Crystal record: CsTe2Se6 (R-3m)

This crystal was modelled from CsTe2O6 (R-3m) by replacing O by Se.

Method
Our DFT code relaxed the cell in PBEsol, with our DFT code's soft PAW datasets, plane waves to 420 eV, Gaussian smearing of 0.1 eV. That geometry also served for rSCAN (VASP). A copy was also relaxed with the machine-learned potential MACE-MPA-0.

Computing times, on virtual CPUs of a shared Intel Xeon (Granite Rapids) server
Method | k-points | One run
PBEsol (our DFT code) | 5×5×5 | 3 min on 2 CPUs
rSCAN (VASP) | 5×5×5 | not given
MACE-MPA-0 | n/a | under 1 s on 1 CPU
One run is the wall time to compute the 18-atom cell from scratch, at fixed geometry with those k-points, plus any analysis of its bands, orbitals and charges, which differs between methods.

An atom moved by 1.0 Å as the cell relaxed, so its bonds may not be those that it was built with. A machine-learned potential finds that this structure, once disturbed, distorts and gains at least 117 meV per atom. The density of states is a broadened average over interpolated bands, and can be 20% or more from the value at the Fermi level itself.

Structure
The crystal is trigonal (R-3m). Its primitive cell in POSCAR format:
CsTe2Se6
1.0
-6.905 4.9347 4.7101
-0.2848 9.7023 0
-6.905 4.9347 -4.7101
Se Te Cs
12 4 2
Direct
0.6963 0.1245 0.1245
0.8431 0.4132 0.4132
0.8755 0.3037 0.8755
0.1245 0.6963 0.1245
0.4132 0.4132 0.8431
0.3037 0.8755 0.8755
0.4132 0.8431 0.4132
0.5868 0.1569 0.5868
0.8755 0.8755 0.3037
0.5868 0.5868 0.1569
0.1569 0.5868 0.5868
0.1245 0.1245 0.6963
0.5 0 0.5
0.5 0.5 0
0.5 0.5 0.5
0 0.5 0.5
0.8578 0.8578 0.8578
0.1422 0.1422 0.1422

Stability
At 0 K, MACE-MPA-0 finds it unstable, with imaginary vibration at the zone centre (down to 38i cm⁻¹).

Properties
Formation energy (eV/atom): PBEsol gives −0.073, MACE-MPA-0 gives −0.140
Volume per atom (Å³): PBEsol gives 34.33, MACE-MPA-0 gives 36.04
Bulk modulus (GPa): MACE-MPA-0 gives 18
Density of states within 0.4 eV of E_F (states/eV per atom): PBEsol gives 0.51, rSCAN gives 0.45

It has no band gap in PBEsol, and the states at the Fermi level are mainly Se p.